Relaxed structures: Hf2TiV2N5

In Hf2TiV2N5, one N atom in 20 (site 1 of 5) was replaced by H, C or O. All runs used one cell of 40 atoms, in which the atoms and the lattice relaxed.

Hf2TiV2N5 (R3m), relaxed in PBEsol:
{"group": "R3m", "cell": {"a": 3.059, "c": 36.444}, "sites": [["Hf", "3a", 0, 0, 0.5994], ["Hf", "3a", 0, 0, 0.7994], ["N", "3a", 0, 0, 0.097], ["N", "3a", 0, 0, 0.3027], ["N", "3a", 0, 0, 0.5013], ["N", "3a", 0, 0, 0.7011], ["N", "3a", 0, 0, 0.8976], ["Ti", "3a", 0, 0, 0.0039], ["V", "3a", 0, 0, 0.1998], ["V", "3a", 0, 0, 0.3978]]}

Hf2TiV2N5 (R3m), relaxed in r2SCAN:
{"group": "R3m", "cell": {"a": 3.089, "c": 36.557}, "sites": [["Hf", "3a", 0, 0, 0.5991], ["Hf", "3a", 0, 0, 0.7995], ["N", "3a", 0, 0, 0.0977], ["N", "3a", 0, 0, 0.3021], ["N", "3a", 0, 0, 0.5007], ["N", "3a", 0, 0, 0.7008], ["N", "3a", 0, 0, 0.8983], ["Ti", "3a", 0, 0, 0.0045], ["V", "3a", 0, 0, 0.2], ["V", "3a", 0, 0, 0.3972]]}

H substituting for N (site 1 of 5) in Hf2TiV2N5 (R3m), 1 in 20, spin-polarized, relaxed in PBEsol:
{"group": "R3m", "cell": {"a": 6.102, "c": 36.654}, "sites": [["H", "3a", 0, 0, 0.6996], ["Hf", "3a", 0, 0, 0.2004], ["Hf", "3a", 0, 0, 0.3993], ["Hf", "9b", 0.1667, 0.3334, 0.5341], ["Hf", "9b", 0.1679, 0.3358, 0.7334], ["N", "3a", 0, 0, 0.1031], ["N", "3a", 0, 0, 0.2979], ["N", "3a", 0, 0, 0.5005], ["N", "3a", 0, 0, 0.9022], ["N", "9b", 0.0011, 0.5006, 0.6967], ["N", "9b", 0.0013, 0.5007, 0.1018], ["N", "9b", 0.0014, 0.5007, 0.9035], ["N", "9b", 0.0061, 0.5031, 0.2998], ["N", "9b", 0.1678, 0.3355, 0.8314], ["Ti", "3a", 0, 0, 0.9964], ["Ti", "9b", 0.0138, 0.5069, 0.9957], ["V", "3a", 0, 0, 0.601], ["V", "3a", 0, 0, 0.8013], ["V", "9b", 0.0235, 0.5118, 0.6023], ["V", "9b", 0.1804, 0.3607, 0.1339]]}

H substituting for N (site 1 of 5) in Hf2TiV2N5 (R3m), 1 in 20, spin-polarized, relaxed in r2SCAN (doubtful):
{"group": "R3m", "cell": {"a": 6.243, "c": 36.725}, "sites": [["H", "3a", 0, 0, 0.6987], ["Hf", "3a", 0, 0, 0.2013], ["Hf", "3a", 0, 0, 0.3999], ["Hf", "9b", 0.0007, 0.5003, 0.2009], ["Hf", "9b", 0.1674, 0.3348, 0.7332], ["N", "3a", 0, 0, 0.1001], ["N", "3a", 0, 0, 0.2994], ["N", "3a", 0, 0, 0.4998], ["N", "3a", 0, 0, 0.902], ["N", "9b", 0.0001, 0.5001, 0.6975], ["N", "9b", 0.0023, 0.5012, 0.3001], ["N", "9b", 0.003, 0.5015, 0.101], ["N", "9b", 0.1667, 0.3334, 0.8333], ["N", "9b", 0.1677, 0.3353, 0.2351], ["Ti", "3a", 0, 0, 0.9964], ["Ti", "9b", 0.0131, 0.5066, 0.9963], ["V", "3a", 0, 0, 0.6055], ["V", "3a", 0, 0, 0.799], ["V", "9b", 0.0009, 0.5005, 0.8003], ["V", "9b", 0.0046, 0.5023, 0.6017]]}

C substituting for N (site 1 of 5) in Hf2TiV2N5 (R3m), 1 in 20, spin-polarized, relaxed in PBEsol:
{"group": "R3m", "cell": {"a": 6.119, "c": 36.667}, "sites": [["C", "3a", 0, 0, 0.3028], ["Hf", "3a", 0, 0, 0.6008], ["Hf", "3a", 0, 0, 0.8015], ["Hf", "9b", 0.0005, 0.5003, 0.7984], ["Hf", "9b", 0.1669, 0.3338, 0.9329], ["N", "3a", 0, 0, 0.0965], ["N", "3a", 0, 0, 0.4989], ["N", "3a", 0, 0, 0.699], ["N", "3a", 0, 0, 0.8959], ["N", "9b", 0.0043, 0.5021, 0.7022], ["N", "9b", 0.1674, 0.3349, 0.4307], ["N", "9b", 0.1677, 0.3354, 0.835], ["N", "9b", 0.1678, 0.3356, 0.2315], ["N", "9b", 0.1683, 0.3366, 0.636], ["Ti", "3a", 0, 0, 0.0052], ["Ti", "9b", 0.0061, 0.5031, 0.0029], ["V", "3a", 0, 0, 0.1993], ["V", "3a", 0, 0, 0.3952], ["V", "9b", 0.0298, 0.5149, 0.399], ["V", "9b", 0.0315, 0.5157, 0.1996]]}

C substituting for N (site 1 of 5) in Hf2TiV2N5 (R3m), 1 in 20, spin-polarized, relaxed in r2SCAN (doubtful):
{"group": "R3m", "cell": {"a": 6.254, "c": 36.782}, "sites": [["C", "3a", 0, 0, 0.6975], ["Hf", "3a", 0, 0, 0.2008], ["Hf", "3a", 0, 0, 0.4], ["Hf", "9b", 0.0001, 0.5001, 0.2009], ["Hf", "9b", 0.0017, 0.5008, 0.3999], ["N", "3a", 0, 0, 0.1011], ["N", "3a", 0, 0, 0.2995], ["N", "3a", 0, 0, 0.5], ["N", "3a", 0, 0, 0.9014], ["N", "9b", 0.0002, 0.5001, 0.5], ["N", "9b", 0.0006, 0.5003, 0.698], ["N", "9b", 0.0024, 0.5012, 0.1008], ["N", "9b", 0.1673, 0.3347, 0.2349], ["N", "9b", 0.1674, 0.3348, 0.6326], ["Ti", "3a", 0, 0, 0.9962], ["Ti", "9b", 0.1694, 0.3388, 0.3301], ["V", "3a", 0, 0, 0.6047], ["V", "3a", 0, 0, 0.7997], ["V", "9b", 0.0001, 0.5001, 0.8004], ["V", "9b", 0.1674, 0.3348, 0.9354]]}

O substituting for N (site 1 of 5) in Hf2TiV2N5 (R3m), 1 in 20, spin-polarized, relaxed in PBEsol:
{"group": "R3m", "cell": {"a": 6.123, "c": 36.535}, "sites": [["Hf", "3a", 0, 0, 0.5989], ["Hf", "3a", 0, 0, 0.7973], ["Hf", "9b", 0.0041, 0.5021, 0.5994], ["Hf", "9b", 0.1667, 0.3334, 0.133], ["N", "3a", 0, 0, 0.0978], ["N", "3a", 0, 0, 0.5024], ["N", "3a", 0, 0, 0.7045], ["N", "3a", 0, 0, 0.899], ["N", "9b", 0.0012, 0.5006, 0.3026], ["N", "9b", 0.0022, 0.5011, 0.5008], ["N", "9b", 0.0034, 0.5017, 0.0968], ["N", "9b", "1/6", 0.3333, 0.2306], ["N", "9b", 0.1689, 0.3378, 0.0332], ["O", "3a", 0, 0, 0.302], ["Ti", "3a", 0, 0, 0.0028], ["Ti", "9b", 0.1776, 0.3552, 0.3383], ["V", "3a", 0, 0, 0.2004], ["V", "3a", 0, 0, 0.3989], ["V", "9b", 0.1766, 0.3531, 0.731], ["V", "9b", 0.1783, 0.3565, 0.5328]]}
